Relaxed structures: Sn2Ge3

In Sn2Ge3, every Sn atom was replaced by Si or Pb. Each began in the structure of Sn2Ge3, and the atoms and the lattice relaxed within its symmetry.

Sn2Ge3 (R3m), relaxed in PBEsol (VASP):
{"group": "R3m", "cell": {"a": 4.263, "c": 52.258}, "sites": [["Ge", "3a", 0, 0, 0.2478], ["Ge", "3a", 0, 0, 0.405], ["Ge", "3a", 0, 0, 0.4521], ["Ge", "3a", 0, 0, 0.6492], ["Ge", "3a", 0, 0, 0.7994], ["Ge", "3a", 0, 0, 0.8465], ["Sn", "3a", 0, 0, 0], ["Sn", "3a", 0, 0, 0.0542], ["Sn", "3a", 0, 0, 0.1973], ["Sn", "3a", 0, 0, 0.5986]]}

Si2Ge3 (R3m), relaxed in r2SCAN (VASP):
{"group": "R3m", "cell": {"a": 3.939, "c": 48.215}, "sites": [["Ge", "3a", 0, 0, 0.1489], ["Ge", "3a", 0, 0, 0.1998], ["Ge", "3a", 0, 0, 0.3498], ["Ge", "3a", 0, 0, 0.5506], ["Ge", "3a", 0, 0, 0.6016], ["Ge", "3a", 0, 0, 0.7493], ["Si", "3a", 0, 0, 0.3996], ["Si", "3a", 0, 0, 0.7992], ["Si", "3a", 0, 0, 0.9513], ["Si", "3a", 0, 0, 0.9999]]}

Si2Ge3 (R3m), relaxed in PBEsol (VASP):
{"group": "R3m", "cell": {"a": 3.936, "c": 48.173}, "sites": [["Ge", "3a", 0, 0, 0.2507], ["Ge", "3a", 0, 0, 0.3984], ["Ge", "3a", 0, 0, 0.4493], ["Ge", "3a", 0, 0, 0.6502], ["Ge", "3a", 0, 0, 0.8002], ["Ge", "3a", 0, 0, 0.8512], ["Si", "3a", 0, 0, 0], ["Si", "3a", 0, 0, 0.0487], ["Si", "3a", 0, 0, 0.2008], ["Si", "3a", 0, 0, 0.6004]]}

Pb2Ge3 (R3m), relaxed in PBEsol (VASP):
{"group": "R3m", "cell": {"a": 4.371, "c": 53.972}, "sites": [["Ge", "3a", 0, 0, 0.1552], ["Ge", "3a", 0, 0, 0.2008], ["Ge", "3a", 0, 0, 0.3512], ["Ge", "3a", 0, 0, 0.5473], ["Ge", "3a", 0, 0, 0.5929], ["Ge", "3a", 0, 0, 0.7532], ["Pb", "3a", 0, 0, 0.4017], ["Pb", "3a", 0, 0, 0.8036], ["Pb", "3a", 0, 0, 0.9444], ["Pb", "3a", 0, 0, 0.9998]]}

Pb2Ge3 (R3m), held on the lattice of Sn2Ge3, relaxed in r2SCAN (VASP):
{"group": "R3m", "cell": {"a": 4.274, "c": 52.349}, "sites": [["Ge", "3a", 0, 0, 0.155], ["Ge", "3a", 0, 0, 0.201], ["Ge", "3a", 0, 0, 0.3511], ["Ge", "3a", 0, 0, 0.5471], ["Ge", "3a", 0, 0, 0.5931], ["Ge", "3a", 0, 0, 0.7531], ["Pb", "3a", 0, 0, 0.4017], ["Pb", "3a", 0, 0, 0.8037], ["Pb", "3a", 0, 0, 0.9444], ["Pb", "3a", 0, 0, 0.9997]]}

Pb2Ge3 (R3m), held on the lattice of Sn2Ge3, relaxed in PBEsol (VASP):
{"group": "R3m", "cell": {"a": 4.263, "c": 52.258}, "sites": [["Ge", "3a", 0, 0, 0.1552], ["Ge", "3a", 0, 0, 0.2012], ["Ge", "3a", 0, 0, 0.351], ["Ge", "3a", 0, 0, 0.547], ["Ge", "3a", 0, 0, 0.5931], ["Ge", "3a", 0, 0, 0.7531], ["Pb", "3a", 0, 0, 0.4016], ["Pb", "3a", 0, 0, 0.8037], ["Pb", "3a", 0, 0, 0.9445], ["Pb", "3a", 0, 0, 0.9996]]}
